Crystal record: Ga3AlN2P2 (Cmm2)

The starting structure is that of Ga3AlN4 (P-43m), with 1/2 of the N replaced by P in one ordered arrangement.

How was it computed?
The geometry is from PBEsol (VASP, 520 eV cutoff) under symmetry constraints. Single-point runs followed with the hybrid HSE06+D3(BJ) (VASP). Values from the machine-learned potential MACE-MPA-0 follow a separate relaxation.

Computing times, on virtual CPUs of a shared server
Method | k-points | One run
PBEsol (VASP) | 5×5×5 | not given
r2SCAN (GPAW) | 5×5×5 | 4.1 min on 2 CPUs
HSE06+D3(BJ) (VASP) | 3×3×3 | not given
MACE-MPA-0 | n/a | under 1 s on 1 CPU
One run is the wall time to compute the 8-atom cell from scratch, at fixed geometry with those k-points, plus any analysis of its bands, orbitals and charges, which differs between methods.

The HSE06+D3(BJ) k-mesh misses a band edge, which was reached by a step of 0.17 eV along the PBEsol bands. The formation energy's elemental references include orthorhombic P.

Where are the atoms?
{"space_group": "Cmm2 (No. 35)", "abc_angstrom": [7.012, 7.037, 4.936], "angles": [90, 90, 90], "sites": [["N", "4d", 0.2461, 0, 0.2442], ["Al", "2a", 0, 0, 0.0591], ["P", "4e", 0, 0.2455, 0.7508], ["Ga", "4c", 0.25, 0.25, 0.4564], ["Ga", "2b", 0, 0.5, 0.0382]]}

What does the calculation predict?
Property | Method and value
Band gap (eV) | PBEsol gives 0.00, HSE06+D3(BJ) gives 0.41
Formation energy (eV/atom) | PBEsol gives −0.400, MACE-MPA-0 gives −0.390
Volume per atom (Å³) | PBEsol gives 15.22, MACE-MPA-0 gives 15.72
Bulk modulus (GPa) | PBEsol gives 119, MACE-MPA-0 gives 89
Highest TO phonon at Γ (cm⁻¹) | PBEsol gives 550, MACE-MPA-0 gives 445

It has no band gap in PBEsol. Local-orbital rev-vdW-DF2 in the program CP2K has no result, as it failed a test of convergence.

What is known of its stability?
At 0 K, PBEsol finds no imaginary vibration at the zone centre.